Relaxed structures: Li2S

In Li2S, a fraction x of the Li atoms was replaced by Na. Every composition used one cell of 12 atoms with 8 of these sites, and the atoms and the lattice relaxed.

Li2S (Pnma), relaxed in BEEF-vdW (VASP):
{"group": "Pnma", "cell": {"a": 6.289, "b": 3.793, "c": 7.231}, "sites": [["Li", "4c", 0.0189, 0.25, 0.8378], ["Li", "4c", 0.1402, 0.25, 0.4263], ["S", "4c", 0.2458, 0.75, 0.6087]]}

Li2S (Pnma), relaxed in r2SCAN+D3(BJ)-ATM (our DFT code):
{"group": "Pnma", "cell": {"a": 6.237, "b": 3.768, "c": 7.163}, "sites": [["Li", "4c", 0.0224, 0.25, 0.8333], ["Li", "4c", 0.1415, 0.25, 0.4283], ["S", "4c", 0.2449, 0.75, 0.6103]]}

Na3Li5S4 (Pm), relaxed in PBEsol (our DFT code):
{"group": "Pm", "cell": {"a": 6.549, "b": 4.013, "c": 8.042, "beta": 91.23}, "sites": [["Li", "1a", 0.5204, 0, 0.7009], ["Li", "1b", 0.0212, 0.5, 0.0623], ["Li", "1b", 0.3651, 0.5, 0.914], ["Li", "1b", 0.5142, 0.5, 0.4368], ["Li", "1b", 0.8613, 0.5, 0.5835], ["Na", "1a", 0.0083, 0, 0.7838], ["Na", "1a", 0.1467, 0, 0.3978], ["Na", "1a", 0.6484, 0, 0.1057], ["S", "1a", 0.2274, 0, 0.0707], ["S", "1a", 0.7221, 0, 0.4464], ["S", "1b", 0.2397, 0.5, 0.622], ["S", "1b", 0.7252, 0.5, 0.876]]}

Na3Li5S4 (Pm), relaxed in r2SCAN (our DFT code):
{"group": "Pm", "cell": {"a": 6.584, "b": 4.04, "c": 8.065, "beta": 91.16}, "sites": [["Li", "1a", 0.5207, 0, 0.6999], ["Li", "1b", 0.0223, 0.5, 0.0624], ["Li", "1b", 0.3657, 0.5, 0.9137], ["Li", "1b", 0.5147, 0.5, 0.4369], ["Li", "1b", 0.8617, 0.5, 0.5839], ["Na", "1a", 0.0077, 0, 0.7839], ["Na", "1a", 0.1458, 0, 0.3981], ["Na", "1a", 0.6475, 0, 0.1055], ["S", "1a", 0.227, 0, 0.0707], ["S", "1a", 0.7224, 0, 0.4464], ["S", "1b", 0.2386, 0.5, 0.6207], ["S", "1b", 0.726, 0.5, 0.8779]]}

Na3Li5S4 (Pm), relaxed in r2SCAN+D3(BJ)-ATM (our DFT code):
{"group": "Pm", "cell": {"a": 6.526, "b": 4.008, "c": 7.992, "beta": 91.31}, "sites": [["Li", "1a", 0.5186, 0, 0.6993], ["Li", "1b", 0.0223, 0.5, 0.0656], ["Li", "1b", 0.3657, 0.5, 0.9151], ["Li", "1b", 0.5126, 0.5, 0.4314], ["Li", "1b", 0.8601, 0.5, 0.5837], ["Na", "1a", 0.0077, 0, 0.7841], ["Na", "1a", 0.1456, 0, 0.3991], ["Na", "1a", 0.6502, 0, 0.105], ["S", "1a", 0.2287, 0, 0.0726], ["S", "1a", 0.7223, 0, 0.4449], ["S", "1b", 0.2396, 0.5, 0.6211], ["S", "1b", 0.7267, 0.5, 0.878]]}

Na5Li3S4 (Pm), relaxed in HSE06 (our DFT code):
{"group": "Pm", "cell": {"a": 6.838, "b": 4.155, "c": 8.023, "beta": 95.26}, "sites": [["Li", "1a", 0.3465, 0, 0.0777], ["Li", "1a", 0.5486, 0, 0.5604], ["Li", "1a", 0.881, 0, 0.4208], ["Na", "1a", 0.9669, 0, 0.8564], ["Na", "1b", 0.0084, 0.5, 0.2052], ["Na", "1b", 0.1829, 0.5, 0.609], ["Na", "1b", 0.5039, 0.5, 0.2884], ["Na", "1b", 0.6189, 0.5, 0.9131], ["S", "1a", 0.2387, 0, 0.3982], ["S", "1a", 0.7184, 0, 0.1329], ["S", "1b", 0.2331, 0.5, 0.9466], ["S", "1b", 0.7527, 0.5, 0.5912]]}

Na5Li3S4 (Pm), relaxed in PBEsol (our DFT code):
{"group": "Pm", "cell": {"a": 6.812, "b": 4.14, "c": 7.99, "beta": 95.15}, "sites": [["Li", "1a", 0.3455, 0, 0.0785], ["Li", "1a", 0.5472, 0, 0.5637], ["Li", "1a", 0.8804, 0, 0.422], ["Na", "1a", 0.9667, 0, 0.8545], ["Na", "1b", 0.0075, 0.5, 0.2049], ["Na", "1b", 0.1843, 0.5, 0.6083], ["Na", "1b", 0.5048, 0.5, 0.2888], ["Na", "1b", 0.6195, 0.5, 0.9128], ["S", "1a", 0.2388, 0, 0.3962], ["S", "1a", 0.7183, 0, 0.1333], ["S", "1b", 0.233, 0.5, 0.9458], ["S", "1b", 0.7541, 0.5, 0.5911]]}

Na5Li3S4 (Pm), relaxed in r2SCAN (our DFT code):
{"group": "Pm", "cell": {"a": 6.835, "b": 4.157, "c": 8.011, "beta": 95.06}, "sites": [["Li", "1a", 0.3465, 0, 0.0773], ["Li", "1a", 0.5467, 0, 0.5648], ["Li", "1a", 0.8799, 0, 0.4211], ["Na", "1a", 0.967, 0, 0.8545], ["Na", "1b", 0.0084, 0.5, 0.205], ["Na", "1b", 0.1819, 0.5, 0.6082], ["Na", "1b", 0.5042, 0.5, 0.2888], ["Na", "1b", 0.6202, 0.5, 0.9135], ["S", "1a", 0.2389, 0, 0.3977], ["S", "1a", 0.7193, 0, 0.132], ["S", "1b", 0.2336, 0.5, 0.9455], ["S", "1b", 0.7534, 0.5, 0.5916]]}

Na5Li3S4 (Pm), relaxed in BEEF-vdW (VASP):
{"group": "Pm", "cell": {"a": 6.881, "b": 4.182, "c": 8.079, "beta": 95.48}, "sites": [["Li", "1a", 0.3451, 0, 0.0773], ["Li", "1a", 0.5471, 0, 0.5582], ["Li", "1a", 0.8818, 0, 0.4216], ["Na", "1a", 0.9638, 0, 0.8543], ["Na", "1b", 0.0094, 0.5, 0.2053], ["Na", "1b", 0.186, 0.5, 0.6107], ["Na", "1b", 0.5041, 0.5, 0.2874], ["Na", "1b", 0.6195, 0.5, 0.9123], ["S", "1a", 0.2386, 0, 0.3994], ["S", "1a", 0.7189, 0, 0.1339], ["S", "1b", 0.2336, 0.5, 0.9479], ["S", "1b", 0.7521, 0.5, 0.5917]]}

Na5Li3S4 (Pm), relaxed in r2SCAN+D3(BJ)-ATM (our DFT code):
{"group": "Pm", "cell": {"a": 6.778, "b": 4.128, "c": 7.939, "beta": 94.91}, "sites": [["Li", "1a", 0.3459, 0, 0.078], ["Li", "1a", 0.546, 0, 0.5667], ["Li", "1a", 0.8792, 0, 0.4218], ["Na", "1a", 0.9669, 0, 0.8526], ["Na", "1b", 0.0074, 0.5, 0.2058], ["Na", "1b", 0.1829, 0.5, 0.6079], ["Na", "1b", 0.5039, 0.5, 0.2883], ["Na", "1b", 0.6215, 0.5, 0.9133], ["S", "1a", 0.2389, 0, 0.3971], ["S", "1a", 0.7196, 0, 0.1319], ["S", "1b", 0.2337, 0.5, 0.945], ["S", "1b", 0.754, 0.5, 0.5915]]}

Na7LiS4 (Pm), relaxed in PBEsol (our DFT code):
{"group": "Pm", "cell": {"a": 7.02, "b": 4.223, "c": 8.109, "beta": 91.33}, "sites": [["Li", "1a", 0.3599, 0, 0.0699], ["Na", "1a", 0.4853, 0, 0.6659], ["Na", "1a", 0.8529, 0, 0.4265], ["Na", "1a", 0.9755, 0, 0.8427], ["Na", "1b", 0.0301, 0.5, 0.1772], ["Na", "1b", 0.153, 0.5, 0.5751], ["Na", "1b", 0.5191, 0.5, 0.3113], ["Na", "1b", 0.6412, 0.5, 0.9276], ["S", "1a", 0.2448, 0, 0.3708], ["S", "1a", 0.7238, 0, 0.1138], ["S", "1b", 0.2577, 0.5, 0.905], ["S", "1b", 0.7567, 0.5, 0.6142]]}

Na7LiS4 (Pm), relaxed in r2SCAN (our DFT code):
{"group": "Pm", "cell": {"a": 7.04, "b": 4.235, "c": 8.114, "beta": 91.26}, "sites": [["Li", "1a", 0.36, 0, 0.0705], ["Na", "1a", 0.4852, 0, 0.6665], ["Na", "1a", 0.8531, 0, 0.4261], ["Na", "1a", 0.9756, 0, 0.8417], ["Na", "1b", 0.0298, 0.5, 0.1775], ["Na", "1b", 0.1523, 0.5, 0.5753], ["Na", "1b", 0.5192, 0.5, 0.3116], ["Na", "1b", 0.6411, 0.5, 0.9273], ["S", "1a", 0.2445, 0, 0.3724], ["S", "1a", 0.7248, 0, 0.1129], ["S", "1b", 0.2578, 0.5, 0.9049], ["S", "1b", 0.7568, 0.5, 0.6133]]}

Na7LiS4 (Pm), relaxed in r2SCAN+D3(BJ)-ATM (our DFT code):
{"group": "Pm", "cell": {"a": 6.975, "b": 4.204, "c": 8.059, "beta": 91.25}, "sites": [["Li", "1a", 0.3595, 0, 0.0706], ["Na", "1a", 0.4834, 0, 0.6692], ["Na", "1a", 0.8527, 0, 0.4265], ["Na", "1a", 0.9751, 0, 0.8398], ["Na", "1b", 0.0289, 0.5, 0.1778], ["Na", "1b", 0.1534, 0.5, 0.5746], ["Na", "1b", 0.5197, 0.5, 0.3112], ["Na", "1b", 0.6422, 0.5, 0.9274], ["S", "1a", 0.2451, 0, 0.3719], ["S", "1a", 0.7256, 0, 0.1131], ["S", "1b", 0.2578, 0.5, 0.9043], ["S", "1b", 0.7567, 0.5, 0.6137]]}

Na2S (Pnma), relaxed in HSE06 (our DFT code):
{"group": "Pnma", "cell": {"a": 7.116, "b": 4.298, "c": 8.344}, "sites": [["Na", "4c", 0.022, 0.25, 0.833], ["Na", "4c", 0.1448, 0.25, 0.4273], ["S", "4c", 0.2467, 0.75, 0.6127]]}

Na2S (Pnma), relaxed in r2SCAN (our DFT code):
{"group": "Pnma", "cell": {"a": 7.098, "b": 4.29, "c": 8.328}, "sites": [["Na", "4c", 0.0232, 0.25, 0.8313], ["Na", "4c", 0.1454, 0.25, 0.4277], ["S", "4c", 0.2463, 0.75, 0.6132]]}

Na2S (Pnma), relaxed in BEEF-vdW (VASP):
{"group": "Pnma", "cell": {"a": 7.186, "b": 4.317, "c": 8.412}, "sites": [["Na", "4c", 0.024, 0.25, 0.8331], ["Na", "4c", 0.1442, 0.25, 0.4272], ["S", "4c", 0.2467, 0.75, 0.6136]]}

Na2S (Pnma), relaxed in r2SCAN+D3(BJ)-ATM (our DFT code):
{"group": "Pnma", "cell": {"a": 7.031, "b": 4.255, "c": 8.277}, "sites": [["Na", "4c", 0.0244, 0.25, 0.8297], ["Na", "4c", 0.1461, 0.25, 0.4282], ["S", "4c", 0.2467, 0.75, 0.6139]]}
